Relaxed structures: Al6C3N2

In Al6C3N2, one Al atom in 24 (next to 3 C) was replaced by Fe or Ga. All runs used one cell of 44 atoms, in which the atoms and the lattice relaxed.

Al6C3N2 (R-3m), relaxed in optPBE-vdW (VASP):
{"group": "R-3m", "cell": {"a": 3.278, "c": 40.614}, "sites": [["Al", "6c", 0, 0, 0.0871], ["Al", "6c", 0, 0, 0.1895], ["Al", "6c", 0, 0, 0.3088], ["C", "3a", 0, 0, 0], ["C", "6c", 0, 0, 0.1348], ["N", "6c", 0, 0, 0.2637]]}

Al6C3N2 (R-3m), relaxed in r2SCAN+rVV10 (our DFT code):
{"group": "R-3m", "cell": {"a": 3.253, "c": 40.209}, "sites": [["Al", "6c", 0, 0, 0.0872], ["Al", "6c", 0, 0, 0.1894], ["Al", "6c", 0, 0, 0.3087], ["C", "3a", 0, 0, 0], ["C", "6c", 0, 0, 0.1349], ["N", "6c", 0, 0, 0.2636]]}

Al6C3N2 (R-3m), relaxed in r2SCANh (our DFT code):
{"group": "R-3m", "cell": {"a": 3.251, "c": 40.191}, "sites": [["Al", "6c", 0, 0, 0.0874], ["Al", "6c", 0, 0, 0.1893], ["Al", "6c", 0, 0, 0.3086], ["C", "3a", 0, 0, 0], ["C", "6c", 0, 0, 0.1349], ["N", "6c", 0, 0, 0.2637]]}

Fe substituting for Al (next to 3 C) in Al6C3N2 (R-3m), 1 in 24, spin-polarized, relaxed in r2SCAN (our DFT code) (doubtful: the k-mesh, or the interpolation on it, may be too coarse):
{"group": "R3m", "cell": {"a": 6.506, "c": 40.196}, "sites": [["Al", "3a", 0, 0, 0.0864], ["Al", "3a", 0, 0, 0.1902], ["Al", "3a", 0, 0, 0.309], ["Al", "3a", 0, 0, 0.6904], ["Al", "3a", 0, 0, 0.9139], ["Al", "9b", 0, 0.5, 0.3091], ["Al", "9b", 0.0001, 0.5, 0.9134], ["Al", "9b", 0.0015, 0.5008, 0.1898], ["Al", "9b", 0.0042, 0.5021, 0.811], ["Al", "9b", 0.1667, 0.3334, 0.024], ["Al", "9b", 0.1674, 0.3348, 0.4195], ["C", "3a", 0, 0, 0.1345], ["C", "3a", 0, 0, 0.8654], ["C", "3a", 0, 0, 0.9998], ["C", "9b", 0.0002, 0.5001, 0.8651], ["C", "9b", 0.0002, 0.5001, 0.9998], ["C", "9b", 0.1671, 0.3342, 0.468], ["Fe", "3a", 0, 0, 0.8124], ["N", "3a", 0, 0, 0.2635], ["N", "3a", 0, 0, 0.7359], ["N", "9b", 0.0001, 0.5, 0.2635], ["N", "9b", 0.1667, 0.3334, 0.0696]]}

Fe substituting for Al (next to 3 C) in Al6C3N2 (R-3m), 1 in 24, spin-polarized, relaxed in PBEsol (our DFT code) (doubtful: the k-mesh, or the interpolation on it, may be too coarse):
{"group": "R3m", "cell": {"a": 6.5, "c": 40.279}, "sites": [["Al", "3a", 0, 0, 0.0864], ["Al", "3a", 0, 0, 0.1902], ["Al", "3a", 0, 0, 0.3089], ["Al", "3a", 0, 0, 0.6904], ["Al", "3a", 0, 0, 0.9139], ["Al", "9b", 0.0001, 0.5001, 0.309], ["Al", "9b", 0.0006, 0.5003, 0.1898], ["Al", "9b", 0.0038, 0.5019, 0.8111], ["Al", "9b", 0.1667, 0.3335, 0.2466], ["Al", "9b", 0.1668, 0.3336, 0.0241], ["Al", "9b", 0.1679, 0.3358, 0.4195], ["C", "3a", 0, 0, 0.1344], ["C", "3a", 0, 0, 0.8655], ["C", "3a", 0, 0, 0.9998], ["C", "9b", 0.0005, 0.5002, 0.9998], ["C", "9b", 0.1667, 0.3334, 0.1983], ["C", "9b", 0.1698, 0.3395, 0.4681], ["Fe", "3a", 0, 0, 0.813], ["N", "3a", 0, 0, 0.2632], ["N", "3a", 0, 0, 0.7359], ["N", "9b", 0.0004, 0.5002, 0.2634], ["N", "9b", 0.1667, 0.3335, 0.0698]]}

Fe substituting for Al (next to 3 C) in Al6C3N2 (R-3m), 1 in 24, spin-polarized, relaxed in optPBE-vdW (VASP) (doubtful: the k-mesh, or the interpolation on it, may be too coarse):
{"group": "R3m", "cell": {"a": 6.541, "c": 40.625}, "sites": [["Al", "3a", 0, 0, 0.0863], ["Al", "3a", 0, 0, 0.1905], ["Al", "3a", 0, 0, 0.3089], ["Al", "3a", 0, 0, 0.6904], ["Al", "3a", 0, 0, 0.9141], ["Al", "9b", 0.0001, 0.5, 0.1899], ["Al", "9b", 0.0003, 0.5002, 0.3091], ["Al", "9b", 0.0046, 0.5023, 0.8111], ["Al", "9b", 0.1668, 0.3335, 0.024], ["Al", "9b", 0.1668, 0.3337, 0.2467], ["Al", "9b", 0.1676, 0.3352, 0.4194], ["C", "3a", 0, 0, 0.1343], ["C", "3a", 0, 0, 0.8659], ["C", "3a", 0, 0, 0.9998], ["C", "9b", 0.0004, 0.5002, 0.9998], ["C", "9b", 0.1667, 0.3335, 0.1985], ["C", "9b", 0.1679, 0.3358, 0.4679], ["Fe", "3a", 0, 0, 0.8125], ["N", "3a", 0, 0, 0.2634], ["N", "3a", 0, 0, 0.7358], ["N", "9b", 0.0005, 0.5003, 0.2636], ["N", "9b", 0.1667, 0.3334, 0.0695]]}

Fe substituting for Al (next to 3 C) in Al6C3N2 (R-3m), 1 in 24, spin-polarized, relaxed in r2SCAN+rVV10 (our DFT code) (doubtful: the k-mesh, or the interpolation on it, may be too coarse):
{"group": "R3m", "cell": {"a": 6.5, "c": 40.163}, "sites": [["Al", "3a", 0, 0, 0.0861], ["Al", "3a", 0, 0, 0.3096], ["Al", "3a", 0, 0, 0.691], ["Al", "3a", 0, 0, 0.8098], ["Al", "3a", 0, 0, 0.9136], ["Al", "9b", 0.0001, 0.5, 0.3093], ["Al", "9b", 0.0015, 0.5007, 0.9139], ["Al", "9b", 0.1667, 0.3334, 0.0242], ["Al", "9b", 0.1667, 0.3334, 0.4199], ["Al", "9b", 0.1674, 0.3349, 0.1435], ["Al", "9b", 0.1687, 0.3375, 0.5223], ["C", "3a", 0, 0, 0.0002], ["C", "3a", 0, 0, 0.1346], ["C", "3a", 0, 0, 0.8655], ["C", "9b", 0.001, 0.5005, 0.8653], ["C", "9b", 0.1668, 0.3335, 0.4682], ["C", "9b", 0.1668, 0.3336, 0.3335], ["Fe", "3a", 0, 0, 0.1876], ["N", "3a", 0, 0, 0.2641], ["N", "3a", 0, 0, 0.7366], ["N", "9b", 0.0001, 0.5, 0.2637], ["N", "9b", 0.1667, 0.3334, 0.0698]]}

Ga substituting for Al (next to 3 C) in Al6C3N2 (R-3m), 1 in 24, relaxed in r2SCAN (our DFT code):
{"group": "R3m", "cell": {"a": 6.513, "c": 40.34}, "sites": [["Al", "3a", 0, 0, 0.0871], ["Al", "3a", 0, 0, 0.1897], ["Al", "3a", 0, 0, 0.3087], ["Al", "3a", 0, 0, 0.6913], ["Al", "3a", 0, 0, 0.9137], ["Al", "9b", 0.0002, 0.5001, 0.3089], ["Al", "9b", 0.0008, 0.5004, 0.6911], ["Al", "9b", 0.0009, 0.5005, 0.8109], ["Al", "9b", 0.0015, 0.5007, 0.0868], ["Al", "9b", 0.1668, 0.3336, 0.2462], ["Al", "9b", 0.1678, 0.3356, 0.523], ["C", "3a", 0, 0, 0.1348], ["C", "3a", 0, 0, 0.8665], ["C", "3a", 0, 0, 0.9999], ["C", "9b", 0.0001, 0.5, 0], ["C", "9b", 0.0043, 0.5021, 0.1345], ["C", "9b", 0.1668, 0.3336, 0.1984], ["Ga", "3a", 0, 0, 0.8094], ["N", "3a", 0, 0, 0.2636], ["N", "3a", 0, 0, 0.7363], ["N", "9b", 0.0001, 0.5001, 0.7361], ["N", "9b", 0.0011, 0.5006, 0.2639]]}

Ga substituting for Al (next to 3 C) in Al6C3N2 (R-3m), 1 in 24, relaxed in PBEsol (our DFT code):
{"group": "R3m", "cell": {"a": 6.517, "c": 40.355}, "sites": [["Al", "3a", 0, 0, 0.086], ["Al", "3a", 0, 0, 0.3089], ["Al", "3a", 0, 0, 0.6912], ["Al", "3a", 0, 0, 0.8101], ["Al", "3a", 0, 0, 0.9133], ["Al", "9b", 0.0003, 0.5001, 0.0868], ["Al", "9b", 0.002, 0.501, 0.8102], ["Al", "9b", 0.1668, 0.3337, 0.6424], ["Al", "9b", 0.167, 0.3341, 0.0244], ["Al", "9b", 0.1672, 0.3344, 0.5224], ["Al", "9b", 0.1673, 0.3347, 0.2469], ["C", "3a", 0, 0, 0.0001], ["C", "3a", 0, 0, 0.1335], ["C", "3a", 0, 0, 0.8652], ["C", "9b", 0.0003, 0.5002, 0.1349], ["C", "9b", 0.1667, 0.3334, 0.3333], ["C", "9b", 0.1684, 0.3369, 0.1988], ["Ga", "3a", 0, 0, 0.1905], ["N", "3a", 0, 0, 0.2636], ["N", "3a", 0, 0, 0.7366], ["N", "9b", 0.1668, 0.3335, 0.5971], ["N", "9b", 0.1672, 0.3344, 0.0697]]}

Ga substituting for Al (next to 3 C) in Al6C3N2 (R-3m), 1 in 24, relaxed in optPBE-vdW (VASP):
{"group": "R3m", "cell": {"a": 6.558, "c": 40.725}, "sites": [["Al", "3a", 0, 0, 0.0861], ["Al", "3a", 0, 0, 0.3088], ["Al", "3a", 0, 0, 0.6913], ["Al", "3a", 0, 0, 0.81], ["Al", "3a", 0, 0, 0.9131], ["Al", "9b", 0.0003, 0.5002, 0.087], ["Al", "9b", 0.0025, 0.5013, 0.8101], ["Al", "9b", 0.1668, 0.3335, 0.0244], ["Al", "9b", 0.1672, 0.3344, 0.6424], ["Al", "9b", 0.1672, 0.3345, 0.5224], ["Al", "9b", 0.1675, 0.3351, 0.2468], ["C", "3a", 0, 0, 0.0001], ["C", "3a", 0, 0, 0.1333], ["C", "3a", 0, 0, 0.8653], ["C", "9b", 0.0003, 0.5002, 0.1348], ["C", "9b", 0.1667, 0.3334, 0.3333], ["C", "9b", 0.1693, 0.3386, 0.199], ["Ga", "3a", 0, 0, 0.1909], ["N", "3a", 0, 0, 0.2637], ["N", "3a", 0, 0, 0.7364], ["N", "9b", 0.1667, 0.3335, 0.5973], ["N", "9b", 0.1673, 0.3346, 0.0694]]}

Ga substituting for Al (next to 3 C) in Al6C3N2 (R-3m), 1 in 24, relaxed in r2SCAN+rVV10 (our DFT code):
{"group": "R3m", "cell": {"a": 6.507, "c": 40.299}, "sites": [["Al", "3a", 0, 0, 0.087], ["Al", "3a", 0, 0, 0.1897], ["Al", "3a", 0, 0, 0.3087], ["Al", "3a", 0, 0, 0.6912], ["Al", "3a", 0, 0, 0.9137], ["Al", "9b", 0.0004, 0.5002, 0.3089], ["Al", "9b", 0.0007, 0.5003, 0.691], ["Al", "9b", 0.001, 0.5005, 0.8109], ["Al", "9b", 0.0014, 0.5007, 0.0867], ["Al", "9b", 0.1668, 0.3336, 0.2463], ["Al", "9b", 0.1678, 0.3355, 0.523], ["C", "3a", 0, 0, 0.1348], ["C", "3a", 0, 0, 0.8665], ["C", "3a", 0, 0, 0.9999], ["C", "9b", 0.0001, 0.5, 0], ["C", "9b", 0.0043, 0.5021, 0.1345], ["C", "9b", 0.1668, 0.3336, 0.1984], ["Ga", "3a", 0, 0, 0.8095], ["N", "3a", 0, 0, 0.2636], ["N", "3a", 0, 0, 0.7363], ["N", "9b", 0.0002, 0.5001, 0.7361], ["N", "9b", 0.0011, 0.5005, 0.2638]]}

Ga substituting for Al (next to 3 C) in Al6C3N2 (R-3m), 1 in 24, relaxed in r2SCANh (our DFT code):
{"group": "R3m", "cell": {"a": 6.504, "c": 40.291}, "sites": [["Al", "3a", 0, 0, 0.0873], ["Al", "3a", 0, 0, 0.1895], ["Al", "3a", 0, 0, 0.3086], ["Al", "3a", 0, 0, 0.6914], ["Al", "3a", 0, 0, 0.9134], ["Al", "9b", 0.0002, 0.5001, 0.6912], ["Al", "9b", 0.0008, 0.5004, 0.8109], ["Al", "9b", 0.0008, 0.5004, 0.3087], ["Al", "9b", 0.0014, 0.5007, 0.087], ["Al", "9b", 0.1668, 0.3336, 0.246], ["Al", "9b", 0.1678, 0.3355, 0.5228], ["C", "3a", 0, 0, 0.1349], ["C", "3a", 0, 0, 0.8664], ["C", "3a", 0, 0, 0.9999], ["C", "9b", 0.0001, 0.5, 0], ["C", "9b", 0.0043, 0.5022, 0.1346], ["C", "9b", 0.1668, 0.3336, 0.1984], ["Ga", "3a", 0, 0, 0.8094], ["N", "3a", 0, 0, 0.2637], ["N", "3a", 0, 0, 0.7363], ["N", "9b", 0.0002, 0.5001, 0.7361], ["N", "9b", 0.001, 0.5005, 0.2639]]}

Ga substituting for Al (next to 3 C) in Al6C3N2 (R-3m), 1 in 24, relaxed in HSE06 (our DFT code):
{"group": "R3m", "cell": {"a": 6.508, "c": 40.328}, "sites": [["Al", "3a", 0, 0, 0.0873], ["Al", "3a", 0, 0, 0.1896], ["Al", "3a", 0, 0, 0.3086], ["Al", "3a", 0, 0, 0.6914], ["Al", "3a", 0, 0, 0.9134], ["Al", "9b", 0.0002, 0.5001, 0.6913], ["Al", "9b", 0.0007, 0.5003, 0.8108], ["Al", "9b", 0.0008, 0.5004, 0.3087], ["Al", "9b", 0.0016, 0.5008, 0.087], ["Al", "9b", 0.1668, 0.3336, 0.246], ["Al", "9b", 0.1677, 0.3354, 0.5229], ["C", "3a", 0, 0, 0.1349], ["C", "3a", 0, 0, 0.8664], ["C", "3a", 0, 0, 0.9999], ["C", "9b", 0, 0.5, 0], ["C", "9b", 0.0044, 0.5022, 0.1346], ["C", "9b", 0.1668, 0.3336, 0.1984], ["Ga", "3a", 0, 0, 0.8093], ["N", "3a", 0, 0, 0.2637], ["N", "3a", 0, 0, 0.7363], ["N", "9b", 0.0003, 0.5001, 0.7361], ["N", "9b", 0.001, 0.5005, 0.2639]]}
